Relaxed structures: Ni6In2SnSb

Films of Ni6In2SnSb with (11-20) faces were cut to different thicknesses. Each has the bulk's composition, and bare surfaces. Indices refer to the conventional cell of the ordered crystal (P-6m2). The in-plane lattice was held at the bulk's, and all atoms relaxed.

The (11-20) surface of Ni6In2SnSb (P-6m2), 4.1 Å film, relaxed in r2SCAN:
20
Lattice="10.2823 0 0 0 7.1981 0 0 0 15.0687" pbc="T T F"
Sn 5.141 6.157 6.188
Sb 0 6.197 6.265
In 2.58 3.377 6.493
In 7.703 3.377 6.493
Ni 0 3.516 6.478
Ni 5.141 3.488 6.523
Ni 1.22 1.275 6.948
Ni 3.941 1.265 6.927
Ni 6.341 1.265 6.927
Ni 9.062 1.275 6.948
Ni 1.22 4.874 8.121
Ni 3.941 4.864 8.142
Ni 6.341 4.864 8.142
Ni 9.062 4.874 8.121
Ni 5.141 7.087 8.545
In 2.58 6.976 8.575
In 7.703 6.976 8.575
Ni 0 7.115 8.59
Sb 0 2.598 8.803
Sn 5.141 2.558 8.881

The (11-20) surface of Ni6In2SnSb (P-6m2), 4.1 Å film, relaxed in PBEsol:
20
Lattice="10.2244 0 0 0 7.1727 0 0 0 15.0687" pbc="T T F"
Sn 5.112 6.131 6.196
Sb 0 6.161 6.28
In 2.565 3.378 6.491
In 7.659 3.378 6.491
Ni 0 3.499 6.482
Ni 5.112 3.478 6.522
Ni 1.221 1.267 6.927
Ni 3.912 1.262 6.913
Ni 6.313 1.262 6.913
Ni 9.004 1.267 6.927
Ni 1.221 4.853 8.142
Ni 9.004 4.853 8.142
Ni 3.912 4.848 8.156
Ni 6.313 4.848 8.156
Ni 5.112 7.064 8.546
In 2.565 6.965 8.578
In 7.659 6.965 8.578
Ni 0 7.086 8.587
Sb 0 2.574 8.789
Sn 5.112 2.545 8.873

The (11-20) surface of Ni6In2SnSb (P-6m2), 6.2 Å film, relaxed in r2SCAN:
30
Lattice="10.2823 0 0 0 7.1981 0 0 0 17.1374" pbc="T T F"
Sb 0 6.127 6.327
Sn 5.141 6.053 6.337
Ni 5.141 3.554 6.411
Ni 0 3.644 6.507
Ni 1.254 1.229 6.709
Ni 3.91 1.227 6.689
Ni 6.373 1.227 6.689
Ni 9.029 1.229 6.709
In 2.579 3.494 6.674
In 7.704 3.494 6.674
Sb 0 2.415 8.569
Sn 5.141 2.463 8.569
Ni 1.221 4.83 8.569
Ni 3.927 4.826 8.569
Ni 6.355 4.826 8.569
Ni 9.062 4.83 8.569
Ni 0 7.108 8.569
In 2.584 7.079 8.569
In 7.698 7.079 8.569
Ni 5.141 7.157 8.569
Ni 1.254 1.229 10.428
Ni 3.91 1.227 10.449
Ni 6.373 1.227 10.449
Ni 9.029 1.229 10.428
In 2.579 3.494 10.463
In 7.704 3.494 10.463
Ni 0 3.644 10.631
Ni 5.141 3.554 10.727
Sb 0 6.127 10.81
Sn 5.141 6.053 10.8

The (11-20) surface of Ni6In2SnSb (P-6m2), 6.2 Å film, relaxed in PBEsol:
30
Lattice="10.2244 0 0 0 7.1727 0 0 0 17.1374" pbc="T T F"
Sn 5.112 6.029 6.344
Sb 0 6.096 6.344
Ni 5.112 3.53 6.406
Ni 0 3.617 6.497
Ni 1.251 1.224 6.711
Ni 3.882 1.224 6.691
Ni 6.342 1.224 6.691
Ni 8.973 1.224 6.711
In 2.564 3.487 6.683
In 7.661 3.487 6.683
Sb 0 2.415 8.569
Sn 5.112 2.456 8.569
Ni 1.217 4.818 8.569
Ni 3.902 4.813 8.569
Ni 6.323 4.813 8.569
Ni 9.007 4.818 8.569
Ni 0 7.089 8.569
In 2.569 7.061 8.569
Ni 5.112 7.13 8.569
In 7.655 7.061 8.569
Ni 1.251 1.224 10.427
Ni 3.882 1.224 10.447
Ni 6.342 1.224 10.447
Ni 8.973 1.224 10.427
In 2.564 3.487 10.454
In 7.661 3.487 10.454
Ni 0 3.617 10.64
Ni 5.112 3.53 10.732
Sn 5.112 6.029 10.793
Sb 0 6.096 10.793

The (11-20) surface of Ni6In2SnSb (P-6m2), 8.3 Å film, relaxed in r2SCAN:
40
Lattice="10.2823 0 0 0 7.1981 0 0 0 19.2062" pbc="T T F"
Sn 5.141 6.025 6.238
Sb 0 6.117 6.273
Ni 5.141 3.521 6.456
Ni 0 3.611 6.532
Ni 1.259 1.224 6.718
Ni 3.903 1.217 6.692
Ni 6.38 1.217 6.692
Ni 9.023 1.224 6.718
In 2.58 3.483 6.656
In 7.702 3.483 6.656
Ni 5.141 7.171 8.423
Ni 1.244 4.84 8.521
Ni 3.906 4.839 8.498
Ni 6.376 4.839 8.498
Ni 9.038 4.84 8.521
Ni 0 7.148 8.496
Sb 0 2.397 8.618
Sn 5.141 2.438 8.648
In 2.584 7.172 8.692
In 7.698 7.172 8.692
In 2.584 3.573 10.514
In 7.698 3.573 10.514
Sb 0 5.996 10.588
Sn 5.141 6.037 10.558
Ni 1.244 1.241 10.685
Ni 3.906 1.24 10.708
Ni 6.376 1.24 10.708
Ni 9.038 1.241 10.685
Ni 0 3.549 10.71
Ni 5.141 3.572 10.783
Ni 1.259 4.823 12.488
Ni 3.903 4.816 12.514
Ni 6.38 4.816 12.514
Ni 9.023 4.823 12.488
In 2.58 7.082 12.55
In 7.702 7.082 12.55
Ni 0 0.012 12.674
Ni 5.141 7.12 12.75
Sb 0 2.518 12.934
Sn 5.141 2.426 12.968

The (11-20) surface of Ni6In2SnSb (P-6m2), 8.3 Å film, relaxed in PBEsol:
40
Lattice="10.2244 0 0 0 7.1727 0 0 0 19.2062" pbc="T T F"
Sn 5.112 6.003 6.248
Sb 0 6.091 6.292
Ni 5.112 3.501 6.456
Ni 0 3.592 6.528
Ni 1.257 1.215 6.722
Ni 3.875 1.211 6.697
Ni 6.35 1.211 6.697
Ni 8.967 1.215 6.722
In 2.565 3.473 6.665
In 7.659 3.473 6.665
Ni 5.112 7.143 8.43
Ni 1.238 4.826 8.521
Ni 3.881 4.824 8.503
Ni 6.343 4.824 8.503
Ni 8.986 4.826 8.521
Ni 0 7.126 8.506
Sb 0 2.392 8.615
Sn 5.112 2.429 8.646
In 2.569 7.152 8.698
In 7.655 7.152 8.698
In 2.569 3.566 10.509
In 7.655 3.566 10.509
Sb 0 5.978 10.591
Sn 5.112 6.015 10.56
Ni 1.238 1.24 10.685
Ni 3.881 1.238 10.703
Ni 6.343 1.238 10.703
Ni 8.986 1.24 10.685
Ni 0 3.539 10.7
Ni 5.112 3.556 10.776
Ni 1.257 4.802 12.484
Ni 3.875 4.798 12.509
Ni 6.35 4.798 12.509
Ni 8.967 4.802 12.484
In 2.565 7.06 12.541
In 7.659 7.06 12.541
Ni 0 0.006 12.678
Ni 5.112 7.087 12.75
Sb 0 2.504 12.914
Sn 5.112 2.417 12.958
